Computed properties of In2P3 (C2/m)

In2P3 was modelled from Au2P3 (C2/m) by replacing Au by In.

We optimised the atoms and lattice with plane-wave PBEsol in GPAW, keeping the symmetry.

Computing times, on virtual CPUs of a shared server
Method | k-points | One run
PBEsol (GPAW) | 6×6×7 | 3.1 min on 8 CPUs
TPSS (VASP) | 6×6×7 | not given
One run is the wall time to compute the 10-atom cell from scratch, at fixed geometry with those k-points, plus any analysis of its bands, orbitals and charges, which differs between methods.

The cell's proportions changed by 22% as it relaxed. A machine-learned potential finds that this structure, once disturbed, distorts and gains at least 56 meV per atom. The density of states is a broadened average over interpolated bands, and can be 20% or more from the value at the Fermi level itself. The formation energy's elemental references include orthorhombic P.

The crystal is monoclinic, C2/m (No. 12), with a = 5.837 Å, b = 17.263 Å, c = 4.661 Å, β = 105.8°. Its sites are P 4i (0.310, 0, 0.520), 8j (0.150, 0.3957, 0.197); In 4g (0, 0.1526, 0), 4f (1/4, 1/4, 1/2).

Property | PBEsol
Formation energy (eV/atom) | 0.092
Volume per atom (Å³) | 22.60
Density of states at E_F (states/eV per atom) | 0.23

It has no band gap in PBEsol, and the states at the Fermi level are mainly P p and In p. Local-orbital PBE in the program SIESTA disagrees on the volume per atom, giving 24.63 Å³. The machine-learned potential SevenNet-0 has no result, as it relaxes the crystal to another structure.

In PBEsol it is unstable against its elements.